Relaxed structures: InAlO3

A second layer was laid on a sheet of InAlO3, in different stackings. The atoms and the in-plane lattice relaxed, and the threefold axis kept the layers from sliding.

A sheet of InAlO3, relaxed in PBE+D3(BJ) (GPAW):
5
Lattice="3.1201 0 0 -1.5601 2.7021 0 0 0 17.6993" pbc="T T F"
O 0 0 6.333
In 1.56 0.901 7.312
O 1.56 0.901 9.328
Al 0 1.801 10.541
O 0 0 11.169

A sheet of InAlO3, two layers, parallel, O over O, relaxed in PBE+D3(BJ) (GPAW):
10
Lattice="3.1194 0 0 -1.5597 2.7015 0 0 0 26.3154" pbc="T T F"
O 0 0 6.774
In 1.56 0.9 7.753
O 1.56 0.9 9.771
Al 0 1.801 10.977
O 0 0 11.611
O 0 0 14.718
In 1.56 0.9 15.69
O 1.56 0.9 17.708
Al 0 1.801 18.916
O 0 0 19.547

A sheet of InAlO3, two layers, turned 180°, O over Al, relaxed in PBE+D3(BJ) (GPAW):
10
Lattice="3.1256 0 0 -1.5628 2.7068 0 0 0 25.6154" pbc="T T F"
O 0 0 6.75
In 1.563 0.902 7.723
O 1.563 0.902 9.741
Al 0 1.805 10.948
O 0 0 11.572
O 0 1.805 14.059
In 1.563 0.902 15.019
O 1.563 0.902 17.036
Al 0 0 18.244
O 0 1.805 18.873

A sheet of InAlO3, two layers, turned 180°, O over O, relaxed in PBE+D3(BJ) (GPAW):
10
Lattice="3.1193 0 0 -1.5597 2.7014 0 0 0 26.3154" pbc="T T F"
O 0 0 6.752
In 1.56 0.9 7.73
O 1.56 0.9 9.748
Al 0 1.801 10.954
O 0 0 11.589
O 0 0 14.74
In 0 1.801 15.712
O 0 1.801 17.731
Al 1.56 0.9 18.938
O 0 0 19.57

A sheet of InAlO3, two layers, turned 180°, O over a deeper O, relaxed in PBE+D3(BJ) (GPAW):
10
Lattice="3.1244 0 0 -1.5622 2.7058 0 0 0 25.6154" pbc="T T F"
O 0 0 6.714
In 1.562 0.902 7.688
O 1.562 0.902 9.708
Al 0 1.804 10.909
O 0 0 11.544
O 1.562 0.902 14.095
In 0 0 15.052
O 0 0 17.072
Al 0 1.804 18.275
O 1.562 0.902 18.907
